Relaxed structures: ZrRuCoAl

In ZrRuCoAl, every Al atom was replaced by Mg, Ga or In. Each began in the structure of ZrRuCoAl, and the atoms and the lattice relaxed within its symmetry.

ZrRuCoMg (F-43m), relaxed in r2SCAN (our DFT code):
{"group": "F-43m", "cell": {"a": 6.252}, "sites": [["Co", "4c", 0.25, 0.25, 0.25], ["Mg", "4b", 0, 0, 0.5], ["Ru", "4d", 0.25, 0.25, 0.75], ["Zr", "4a", 0, 0, 0]]}

ZrRuCoMg (F-43m), relaxed in HISS (our DFT code) (doubtful: a missing or small moment may come from starting with too little spin, or none):
{"group": "F-43m", "cell": {"a": 6.228}, "sites": [["Co", "4c", 0.25, 0.25, 0.25], ["Mg", "4b", 0, 0, 0.5], ["Ru", "4d", 0.25, 0.25, 0.75], ["Zr", "4a", 0, 0, 0]]}

ZrRuCoMg (F-43m), relaxed in HSE06 (our DFT code) (doubtful: a missing or small moment may come from starting with too little spin, or none):
{"group": "F-43m", "cell": {"a": 6.242}, "sites": [["Co", "4c", 0.25, 0.25, 0.25], ["Mg", "4b", 0, 0, 0.5], ["Ru", "4d", 0.25, 0.25, 0.75], ["Zr", "4a", 0, 0, 0]]}

ZrRuCoGa (F-43m), relaxed in HISS (our DFT code):
{"group": "F-43m", "cell": {"a": 6.108}, "sites": [["Co", "4d", 0.25, 0.25, 0.75], ["Ga", "4b", 0, 0, 0.5], ["Ru", "4c", 0.25, 0.25, 0.25], ["Zr", "4a", 0, 0, 0]]}

ZrRuCoGa (F-43m), relaxed in HSE06 (our DFT code):
{"group": "F-43m", "cell": {"a": 6.13}, "sites": [["Co", "4d", 0.25, 0.25, 0.75], ["Ga", "4b", 0, 0, 0.5], ["Ru", "4c", 0.25, 0.25, 0.25], ["Zr", "4a", 0, 0, 0]]}

ZrRuCoIn (F-43m), relaxed in r2SCAN-L (VASP):
{"group": "F-43m", "cell": {"a": 6.372}, "sites": [["Co", "4c", 0.25, 0.25, 0.25], ["In", "4b", 0, 0, 0.5], ["Ru", "4d", 0.25, 0.25, 0.75], ["Zr", "4a", 0, 0, 0]]}

ZrRuCoIn (F-43m), relaxed in r2SCAN (our DFT code):
{"group": "F-43m", "cell": {"a": 6.344}, "sites": [["Co", "4c", 0.25, 0.25, 0.25], ["In", "4b", 0, 0, 0.5], ["Ru", "4d", 0.25, 0.25, 0.75], ["Zr", "4a", 0, 0, 0]]}

ZrRuCoIn (F-43m), relaxed in HISS (our DFT code):
{"group": "F-43m", "cell": {"a": 6.305}, "sites": [["Co", "4c", 0.25, 0.25, 0.25], ["In", "4b", 0, 0, 0.5], ["Ru", "4d", 0.25, 0.25, 0.75], ["Zr", "4a", 0, 0, 0]]}

ZrRuCoIn (F-43m), relaxed in HSE06 (our DFT code):
{"group": "F-43m", "cell": {"a": 6.326}, "sites": [["Co", "4c", 0.25, 0.25, 0.25], ["In", "4b", 0, 0, 0.5], ["Ru", "4d", 0.25, 0.25, 0.75], ["Zr", "4a", 0, 0, 0]]}

ZrRuCoMg (F-43m), held on the lattice of ZrRuCoAl, spin-polarized, relaxed in PBEsol (our DFT code):
{"group": "F-43m", "cell": {"a": 6.115}, "sites": [["Co", "4c", 0.25, 0.25, 0.25], ["Mg", "4b", 0, 0, 0.5], ["Ru", "4d", 0.25, 0.25, 0.75], ["Zr", "4a", 0, 0, 0]]}

ZrRuCoMg (started in F-43m), held on the lattice of ZrRuCoAl, spin-polarized, relaxed in r2SCAN (our DFT code):
{"group": "I-4m2", "cell": {"a": 4.348, "c": 6.148}, "sites": [["Co", "2c", 0, 0.5, 0.25], ["Mg", "2b", 0, 0, 0.5], ["Ru", "2d", 0, 0.5, 0.75], ["Zr", "2a", 0, 0, 0]]}

ZrRuCoMg (started in F-43m), held on the lattice of ZrRuCoAl, spin-polarized, relaxed in HISS (our DFT code) (doubtful):
{"group": "I-4m2", "cell": {"a": 4.321, "c": 6.111}, "sites": [["Co", "2c", 0, 0.5, 0.25], ["Mg", "2b", 0, 0, 0.5], ["Ru", "2d", 0, 0.5, 0.75], ["Zr", "2a", 0, 0, 0]]}

ZrRuCoMg (started in F-43m), held on the lattice of ZrRuCoAl, spin-polarized, relaxed in HSE06 (our DFT code) (doubtful):
{"group": "I-4m2", "cell": {"a": 4.334, "c": 6.128}, "sites": [["Co", "2c", 0, 0.5, 0.25], ["Mg", "2b", 0, 0, 0.5], ["Ru", "2d", 0, 0.5, 0.75], ["Zr", "2a", 0, 0, 0]]}
